Relaxed structures: KTiPSe5

One point defect at a time was put into KTiPSe5: P-on-Se antisite (site 4 of 4); K interstitial. The perfect cell has 32 atoms. Its lattice was held, and the atoms relaxed.

KTiPSe5 (started in P-1), relaxed in HSE06:
{"group": "C2/m", "cell": {"a": 18.865, "b": 7.425, "c": 6.902, "beta": 98.3}, "sites": [["K", "4i", 0.2293, 0, 0.2331], ["P", "4i", 0.1336, 0.5, 0.2074], ["Se", "4i", 0.059, 0, 0.8229], ["Se", "4i", 0.0831, 0.5, 0.8941], ["Se", "4i", 0.2488, 0.5, 0.2536], ["Se", "8j", 0.0841, 0.2603, 0.322], ["Ti", "4g", 0, 0.223, 0]]}

KTiPSe5 (started in P-1), relaxed in PBEsol:
{"group": "C2/m", "cell": {"a": 18.184, "b": 7.298, "c": 6.623, "beta": 98.02}, "sites": [["K", "4i", 0.2291, 0, 0.2278], ["P", "4i", 0.1376, 0.5, 0.2177], ["Se", "4i", 0.0609, 0, 0.8094], ["Se", "4i", 0.0858, 0.5, 0.8886], ["Se", "4i", 0.2423, 0, 0.7367], ["Se", "8j", 0.0842, 0.2569, 0.3379], ["Ti", "4g", 0, 0.2247, 0]]}

KTiPSe5 (started in P-1), relaxed in r2SCAN:
{"group": "C2/m", "cell": {"a": 18.656, "b": 7.431, "c": 6.744, "beta": 98.34}, "sites": [["K", "4i", 0.2286, 0, 0.2289], ["P", "4i", 0.1352, 0.5, 0.2131], ["Se", "4i", 0.0612, 0, 0.8207], ["Se", "4i", 0.0847, 0.5, 0.8904], ["Se", "4i", 0.2482, 0, 0.7403], ["Se", "8j", 0.0851, 0.2605, 0.3323], ["Ti", "4g", 0, 0.2234, 0]]}

A neutral P-on-Se antisite (site 4 of 4) in KTiPSe5 (P-1), 32-atom cell, spin-polarized, relaxed in HSE06:
32
Lattice="-9.4325 -3.7123 -0.0106 1.0042 7.4246 -6.8282 1.0042 -7.4246 -6.8282" pbc="T T T"
Se 0.734 0.005 -12.439
Se -2.972 0.019 -11.925
Se -6.141 -1.78 -11.443
Se -0.327 1.955 -9.063
Se -0.205 -5.48 -9.029
Se -0.197 -1.905 -9.011
Se -3.371 -3.693 -8.588
K -3.08 -0.033 -8.438
P -1.246 -3.694 -8.255
P -1.342 3.731 -8.245
Se -7.039 -3.676 -7.905
Se -6.773 0.029 -7.636
Se -6.748 -7.413 -7.529
Ti 0.978 1.683 -6.866
Ti -8.401 -9.485 -6.819
Ti -8.43 -5.345 -6.77
Ti 1 5.762 -6.841
Se -0.654 -3.711 -6.101
Se -0.679 3.727 -6.109
Se -0.324 0.015 -5.635
P -6.155 -0.08 -5.486
P -6.104 -7.418 -5.394
K -4.387 3.659 -5.26
K -4.268 -3.757 -5.217
Se -4.021 -0.08 -5.168
P -7.248 -1.73 -4.697
Se -7.158 -5.648 -4.586
Se -7.228 1.66 -4.624
Se -1.296 -1.912 -2.195
Se -4.472 -3.673 -1.728
K -4.126 0.014 -1.647
Se -8.112 -3.72 -1.192

A neutral P-on-Se antisite (site 4 of 4) in KTiPSe5 (P-1), 32-atom cell, spin-polarized, relaxed in PBEsol:
32
Lattice="-9.0921 -3.6492 -0.0354 0.9498 7.2984 -6.5541 0.9498 -7.2984 -6.5541" pbc="T T T"
Se 0.637 -0.001 -11.858
Se -2.725 0.003 -11.416
Se -5.953 -1.781 -10.908
Se -0.197 -5.402 -8.782
Se -0.306 1.879 -8.765
Se -0.202 -1.832 -8.749
Se -3.418 -3.634 -8.311
K -3.008 -0.028 -8.099
P -1.277 -3.623 -7.993
P -1.385 3.656 -7.985
Se -6.767 -3.608 -7.721
Se -6.481 0.028 -7.394
Se -6.463 -7.294 -7.29
Ti -8.112 -9.31 -6.572
Ti 0.946 5.65 -6.589
Ti -8.118 -5.257 -6.529
Ti 0.948 1.687 -6.545
Se -0.689 -3.65 -5.824
Se -0.721 3.662 -5.834
Se -0.337 0.014 -5.293
P -5.89 -0.112 -5.22
P -5.818 -7.299 -5.139
K -4.189 -3.64 -5.076
K -4.237 3.562 -5.094
Se -3.739 -0.087 -4.91
P -7.108 -1.624 -4.352
Se -7.03 1.621 -4.358
Se -6.903 -5.533 -4.322
Se -1.249 -1.87 -2.228
Se -4.473 -3.629 -1.75
K -3.987 0.024 -1.567
Se -7.778 -3.661 -1.27

A neutral P-on-Se antisite (site 4 of 4) in KTiPSe5 (P-1), 32-atom cell, spin-polarized, relaxed in r2SCAN:
32
Lattice="-9.3281 -3.7156 -0.0159 0.989 7.4313 -6.6708 0.989 -7.4313 -6.6708" pbc="T T T"
Se 0.675 0.006 -12.142
Se -2.89 0.01 -11.628
Se -6.068 -1.787 -11.124
Se -0.223 -5.48 -8.893
Se -0.219 -1.901 -8.868
Se -0.324 1.951 -8.91
Se -3.396 -3.694 -8.422
K -3.06 -0.024 -8.234
P -1.266 -3.693 -8.1
P -1.355 3.728 -8.091
Se -6.932 -3.68 -7.748
Se -6.666 0.032 -7.486
Se -6.646 -7.423 -7.393
Ti -8.315 -9.491 -6.672
Ti 0.971 1.688 -6.692
Ti 0.984 5.764 -6.687
Ti -8.338 -5.353 -6.618
Se -0.681 -3.713 -5.935
Se -0.708 3.729 -5.941
Se -0.355 0.015 -5.481
P -6.067 -0.079 -5.32
P -6.011 -7.432 -5.247
K -4.331 3.655 -5.158
K -4.238 -3.75 -5.127
Se -3.927 -0.078 -5.011
P -7.162 -1.713 -4.512
Se -7.14 1.672 -4.455
Se -7.066 -5.661 -4.423
Se -1.294 -1.919 -2.214
Se -4.472 -3.69 -1.731
K -4.081 0.017 -1.591
Se -7.99 -3.724 -1.194

A neutral K interstitial in KTiPSe5 (P-1), 32-atom cell, spin-polarized, relaxed in HSE06:
33
Lattice="-9.4325 -3.7123 -0.0106 1.0042 7.4246 -6.8282 1.0042 -7.4246 -6.8282" pbc="T T T"
Se 0.743 -0.103 -12.075
K -3.488 -3.643 -12.018
Se -2.998 -0.078 -12.006
Se -6.201 -1.675 -11.272
Se -0.178 2.109 -9.242
Se -0.265 -2.183 -9.059
Se -3.386 3.677 -8.553
Se -0.931 -5.748 -8.484
K -2.927 0.054 -8.52
Se -7.206 -3.795 -8.358
Se -3.608 -3.357 -8.316
P -1.251 3.805 -8.307
P -1.517 -3.68 -7.994
Se -6.702 0.156 -7.766
Se -6.85 -7.401 -7.49
Ti -8.23 -2.013 -7.16
Ti 1.007 -1.63 -6.891
Ti -8.432 2.188 -6.777
Ti 0.856 -5.858 -6.56
Se -0.542 3.715 -6.205
Se -0.681 -3.514 -5.925
Se -0.174 0.173 -5.797
P -5.894 0.064 -5.685
P -6.147 -7.413 -5.371
Se -3.805 0.365 -5.323
Se -6.537 -1.982 -5.162
K -3.938 -4.085 -5.085
Se -7.102 -5.517 -4.727
Se -7.134 1.554 -4.612
K 0.461 2.517 -3.412
Se -1.35 -1.726 -2.143
K -4.573 -0.297 -1.864
Se -8.07 -3.553 -1.041

A neutral K interstitial in KTiPSe5 (P-1), 32-atom cell, spin-polarized, relaxed in PBEsol:
33
Lattice="-9.0921 -3.6492 -0.0354 0.9498 7.2984 -6.5541 0.9498 -7.2984 -6.5541" pbc="T T T"
K -3.319 -3.576 -11.475
Se -2.734 -0.119 -11.546
Se 0.691 -0.098 -11.509
Se -5.991 -1.624 -10.722
Se -0.26 2.052 -8.979
Se -0.302 -2.128 -8.81
Se -6.94 -3.7 -8.218
K -2.859 0.033 -8.202
Se -0.978 -5.703 -8.132
Se -3.675 -3.286 -8.001
P -1.347 3.741 -8.026
P -1.564 -3.607 -7.7
Se -6.427 0.194 -7.546
Se -6.586 -7.279 -7.252
Ti -7.977 -1.965 -6.916
Ti -8.116 -5.196 -6.694
Ti -8.132 2.06 -6.511
Ti 0.803 -5.68 -6.241
Se -0.632 3.674 -5.907
Se -0.664 -3.443 -5.631
P -5.602 0.043 -5.453
Se -0.25 0.172 -5.494
P -5.844 -7.258 -5.136
Se -3.506 0.383 -5.081
Se -6.232 -2.027 -4.977
K -3.734 -4.114 -4.86
Se -6.811 -5.349 -4.496
Se -6.877 1.512 -4.346
K 0.434 2.458 -3.284
Se -1.305 -1.67 -2.114
K -4.479 -0.329 -1.881
Se -4.449 -3.67 -1.668
Se -7.81 -3.492 -1.075

A neutral K interstitial in KTiPSe5 (P-1), 32-atom cell, spin-polarized, relaxed in r2SCAN:
33
Lattice="-9.3281 -3.7156 -0.0159 0.989 7.4313 -6.6708 0.989 -7.4313 -6.6708" pbc="T T T"
Se 0.708 -0.1 -11.755
K -3.397 -3.642 -11.697
Se -2.891 -0.095 -11.749
Se -6.103 -1.67 -10.967
Se -0.229 2.112 -9.085
Se -0.299 -2.184 -8.913
Se -0.983 -5.755 -8.298
K -2.903 0.049 -8.339
Se -3.44 3.673 -8.342
Se -7.11 -3.791 -8.222
Se -3.643 -3.337 -8.131
P -1.3 3.807 -8.129
P -1.549 -3.673 -7.821
Se -6.604 0.167 -7.635
Se -6.75 -7.397 -7.359
Ti -8.138 -2.009 -7.019
Ti 0.999 -1.63 -6.741
Ti -8.347 2.172 -6.624
Ti 0.83 -5.846 -6.39
Se -0.583 3.729 -6.025
Se -0.693 -3.506 -5.748
Se -0.187 0.175 -5.635
P -5.786 0.067 -5.548
P -6.031 -7.418 -5.239
Se -3.696 0.382 -5.19
Se -6.409 -1.991 -5.023
K -3.867 -4.143 -4.946
Se -6.983 -5.518 -4.572
Se -7.03 1.553 -4.456
K 0.452 2.512 -3.333
Se -1.377 -1.729 -2.141
K -4.566 -0.332 -1.885
Se -7.984 -3.551 -1.048
